Relaxed structures: WN

A uniaxial stress strained WN along [0001]. Positive strain is tensile. The atoms and the rest of the lattice relaxed, so that the only stress is the imposed one.

WN (P-6m2), relaxed in HSE06 (our DFT code):
{"group": "P-6m2", "cell": {"a": 2.839, "c": 2.874}, "sites": [["N", "1b", 0, 0, 0.5], ["W", "1e", "2/3", "1/3", 0]]}

WN (P-6m2), relaxed in optB88-vdW (CP2K):
{"group": "P-6m2", "cell": {"a": 2.866, "c": 2.904}, "sites": [["N", "1b", 0, 0, 0.5], ["W", "1e", "2/3", "1/3", 0]]}

WN (P-6m2), +1.5% uniaxial strain along [0001], relaxed in r2SCAN (our DFT code):
{"group": "P-6m2", "cell": {"a": 2.839, "c": 2.931}, "sites": [["N", "1b", 0, 0, 0.5], ["W", "1e", "2/3", "1/3", 0]]}

WN (P-6m2), +1.5% uniaxial strain along [0001], relaxed in PBEsol (VASP):
{"group": "P-6m2", "cell": {"a": 2.833, "c": 2.921}, "sites": [["N", "1b", 0, 0, 0.5], ["W", "1e", "2/3", "1/3", 0]]}

WN (P-6m2), +1.5% uniaxial strain along [0001], relaxed in LDA (Quantum ESPRESSO):
{"group": "P-6m2", "cell": {"a": 2.818, "c": 2.9}, "sites": [["N", "1b", 0, 0, 0.5], ["W", "1e", "2/3", "1/3", 0]]}

WN (P-6m2), +1.5% uniaxial strain along [0001], relaxed in r2SCAN-L (VASP):
{"group": "P-6m2", "cell": {"a": 2.852, "c": 2.955}, "sites": [["N", "1b", 0, 0, 0.5], ["W", "1e", "2/3", "1/3", 0]]}

WN (P-6m2), +1.5% uniaxial strain along [0001], relaxed in HSE06 (our DFT code):
{"group": "P-6m2", "cell": {"a": 2.825, "c": 2.917}, "sites": [["N", "1b", 0, 0, 0.5], ["W", "1e", "2/3", "1/3", 0]]}

WN (P-6m2), +1.5% uniaxial strain along [0001], relaxed in optB88-vdW (CP2K):
{"group": "P-6m2", "cell": {"a": 2.852, "c": 2.947}, "sites": [["N", "1b", 0, 0, 0.5], ["W", "1e", "2/3", "1/3", 0]]}

WN (P-6m2), +3% uniaxial strain along [0001], relaxed in r2SCAN (our DFT code):
{"group": "P-6m2", "cell": {"a": 2.828, "c": 2.975}, "sites": [["N", "1b", 0, 0, 0.5], ["W", "1e", "2/3", "1/3", 0]]}

WN (P-6m2), +3% uniaxial strain along [0001], relaxed in PBEsol (VASP):
{"group": "P-6m2", "cell": {"a": 2.821, "c": 2.964}, "sites": [["N", "1b", 0, 0, 0.5], ["W", "1e", "2/3", "1/3", 0]]}

WN (P-6m2), +3% uniaxial strain along [0001], relaxed in LDA (Quantum ESPRESSO):
{"group": "P-6m2", "cell": {"a": 2.805, "c": 2.942}, "sites": [["N", "1b", 0, 0, 0.5], ["W", "1e", "2/3", "1/3", 0]]}

WN (P-6m2), +3% uniaxial strain along [0001], relaxed in r2SCAN-L (VASP):
{"group": "P-6m2", "cell": {"a": 2.84, "c": 2.999}, "sites": [["N", "1b", 0, 0, 0.5], ["W", "1e", "2/3", "1/3", 0]]}

WN (P-6m2), +3% uniaxial strain along [0001], relaxed in HSE06 (our DFT code):
{"group": "P-6m2", "cell": {"a": 2.814, "c": 2.96}, "sites": [["N", "1b", 0, 0, 0.5], ["W", "1e", "2/3", "1/3", 0]]}

WN (P-6m2), +3% uniaxial strain along [0001], relaxed in optB88-vdW (CP2K):
{"group": "P-6m2", "cell": {"a": 2.841, "c": 2.991}, "sites": [["N", "1b", 0, 0, 0.5], ["W", "1e", "2/3", "1/3", 0]]}

WN (P-6m2), +4.5% uniaxial strain along [0001], relaxed in r2SCAN (our DFT code):
{"group": "P-6m2", "cell": {"a": 2.817, "c": 3.018}, "sites": [["N", "1b", 0, 0, 0.5], ["W", "1e", "2/3", "1/3", 0]]}

WN (P-6m2), +4.5% uniaxial strain along [0001], relaxed in PBEsol (VASP):
{"group": "P-6m2", "cell": {"a": 2.81, "c": 3.007}, "sites": [["N", "1b", 0, 0, 0.5], ["W", "1e", "2/3", "1/3", 0]]}

WN (P-6m2), +4.5% uniaxial strain along [0001], relaxed in LDA (Quantum ESPRESSO):
{"group": "P-6m2", "cell": {"a": 2.794, "c": 2.985}, "sites": [["N", "1b", 0, 0, 0.5], ["W", "1e", "2/3", "1/3", 0]]}

WN (P-6m2), +4.5% uniaxial strain along [0001], relaxed in r2SCAN-L (VASP):
{"group": "P-6m2", "cell": {"a": 2.829, "c": 3.043}, "sites": [["N", "1b", 0, 0, 0.5], ["W", "1e", "2/3", "1/3", 0]]}

WN (P-6m2), +4.5% uniaxial strain along [0001], relaxed in HSE06 (our DFT code):
{"group": "P-6m2", "cell": {"a": 2.805, "c": 3.004}, "sites": [["N", "1b", 0, 0, 0.5], ["W", "1e", "2/3", "1/3", 0]]}

WN (P-6m2), +4.5% uniaxial strain along [0001], relaxed in optB88-vdW (CP2K):
{"group": "P-6m2", "cell": {"a": 2.831, "c": 3.034}, "sites": [["N", "1b", 0, 0, 0.5], ["W", "1e", "2/3", "1/3", 0]]}

WN (P-6m2), +4.5% uniaxial strain along [0001], other dimensions held, relaxed in r2SCAN (our DFT code):
{"group": "P-6m2", "cell": {"a": 2.854, "c": 3.018}, "sites": [["N", "1b", 0, 0, 0.5], ["W", "1e", "2/3", "1/3", 0]]}

WN (P-6m2), +4.5% uniaxial strain along [0001], other dimensions held, relaxed in PBEsol (VASP):
{"group": "P-6m2", "cell": {"a": 2.847, "c": 3.007}, "sites": [["N", "1b", 0, 0, 0.5], ["W", "1e", "2/3", "1/3", 0]]}

WN (P-6m2), +4.5% uniaxial strain along [0001], other dimensions held, relaxed in LDA (Quantum ESPRESSO):
{"group": "P-6m2", "cell": {"a": 2.832, "c": 2.985}, "sites": [["N", "1b", 0, 0, 0.5], ["W", "1e", "2/3", "1/3", 0]]}

WN (P-6m2), +4.5% uniaxial strain along [0001], other dimensions held, relaxed in r2SCAN-L (VASP):
{"group": "P-6m2", "cell": {"a": 2.866, "c": 3.043}, "sites": [["N", "1b", 0, 0, 0.5], ["W", "1e", "2/3", "1/3", 0]]}

WN (P-6m2), +4.5% uniaxial strain along [0001], other dimensions held, relaxed in HSE06 (our DFT code):
{"group": "P-6m2", "cell": {"a": 2.839, "c": 3.004}, "sites": [["N", "1b", 0, 0, 0.5], ["W", "1e", "2/3", "1/3", 0]]}

WN (P-6m2), +4.5% uniaxial strain along [0001], other dimensions held, relaxed in optB88-vdW (CP2K):
{"group": "P-6m2", "cell": {"a": 2.866, "c": 3.034}, "sites": [["N", "1b", 0, 0, 0.5], ["W", "1e", "2/3", "1/3", 0]]}
